Zr3TaTe8 (R-3m)

The starting structure is a calculated one from the Alexandria database (agm006023877).

Our DFT code relaxed the cell in r2SCAN+D3(BJ), with our DFT code's soft PAW datasets, plane waves to 500 eV, Gaussian smearing of 0.1 eV. That geometry also served for the hybrid HSE06+D3(BJ) (our DFT code) and optPBE-vdW (VASP). A copy was also relaxed with rVV10 (our DFT code).

Computing times, on virtual CPUs of a shared AMD EPYC server
Method | k-points | One run
r2SCAN+D3(BJ) (our DFT code) | 5×5×5 | 80 s on 1 CPU
r2SCAN+D3(BJ) (VASP) | 5×5×5 | not given
rVV10 (our DFT code) | 5×5×5 | 59 s on 1 CPU
optPBE-vdW (VASP) | 5×5×5 | not given
r2SCAN+SOC (our DFT code) | 5×5×5 | 2.3 min on 4 CPUs
HSE06+D3(BJ) (our DFT code) | 5×5×5 | 62 s on 12 CPUs
One run is the wall time to compute the 12-atom cell from scratch, at fixed geometry with those k-points, plus any analysis of its bands, orbitals and charges, which differs between methods.

HSE06+D3(BJ) tends to make a metal's bands too wide and its moments too large, so a GGA is often nearer to measurement. optPBE-vdW is a nonlocal van der Waals functional whose exchange was fitted to molecular dimers. The density of states is a broadened average over interpolated bands, and can be 20% or more from the value at the Fermi level itself.

The crystal is trigonal (R-3m). Its primitive cell in extended XYZ format, in Å:
12
Lattice="2.1954 3.8932 7.0204 -4.5478 0 6.97 2.1954 -3.8932 7.0204" pbc="T T T"
Zr 0 0 0
Zr -1.176 1.947 6.995
Zr -1.176 -1.947 6.995
Te -2.314 0 8.804
Te 2.157 0 12.206
Te 0.02 0 5.225
Te -0.177 0 15.786
Te 1.088 -1.895 8.792
Te -1.245 1.895 12.219
Te -1.245 -1.895 12.219
Te 1.088 1.895 8.792
Ta 2.195 0 7.02

Property | Method and value
Formation energy (eV/atom) | r2SCAN+D3(BJ) gives −0.868, rVV10 gives −0.667
Volume per atom (Å³) | r2SCAN+D3(BJ) gives 30.65, rVV10 gives 31.34
Bulk modulus (GPa) | rVV10 gives 29
Density of states within 0.4 eV of E_F (states/eV per atom) | r2SCAN+D3(BJ) gives 0.40, HSE06+D3(BJ) gives 0.34, rVV10 gives 0.47, optPBE-vdW gives 0.45
Shear modulus (GPa) | rVV10 gives 13
Highest phonon at Γ (cm⁻¹) | rVV10 gives 205

It has no band gap in r2SCAN+D3(BJ), and the states at the Fermi level are mainly Zr d, Ta d and Te p. It has none in HSE06+D3(BJ) either.

At 0 K, rVV10 finds no imaginary vibration at the zone centre.